Orthorhombic HfZr3Si8 from first principles

This crystal was built from HfTi3Si8 (C222; itself made from TiSi2 by substitution) by replacing Ti by Zr.

How was it computed?
Structure relaxed by PBE in the program VASP. Relaxed separately: the machine-learned potential PET-MAD-S 1.6.

Computing times, on virtual CPUs of a shared server
Method | k-points | One run
PBE (VASP) | 8×8×4 | 3.2 min on 2 CPUs
PET-MAD-S 1.6 | n/a | under 1 s on 1 CPU
One run is the wall time to compute the 12-atom cell from scratch, at fixed geometry with those k-points, plus any analysis of its bands, orbitals and charges, which differs between methods.

The density of states is a broadened average over interpolated bands, and can be 20% or more from the value at the Fermi level itself.

What does the calculation predict?
Method | Formation energy (eV/atom) | Volume per atom (Å³) | Bulk modulus (GPa) | Density of states within 0.4 eV of E_F (states/eV per atom)
PBE | −0.550 | 16.54 | n/a | 0.34
PET-MAD-S 1.6 | −0.521 | 16.47 | 122 | n/a

It has no band gap in PBE, and the states at the Fermi level are mainly Zr d and Si p.

What is known of its stability?
At 0 K, PET-MAD-S 1.6 finds no imaginary vibration in a supercell of 48 atoms.

Where are the atoms?
data_HfZr3Si8
_symmetry_space_group_name_H-M 'C222'
_symmetry_Int_Tables_number 21
_cell_length_a 5.099
_cell_length_b 8.968
_cell_length_c 8.68
_cell_angle_alpha 90
_cell_angle_beta 90
_cell_angle_gamma 90
loop_
_atom_site_label
_atom_site_fract_x
_atom_site_fract_y
_atom_site_fract_z
Si1 0.25 0.25 0.5947
Si2 0.25 0.75 0.0948
Si3 0 0.5 0.1546
Si4 0 0 0.3443
Zr1 0.25 0.25 0.2492
Zr2 0 0.5 0.5
Hf1 0 0 0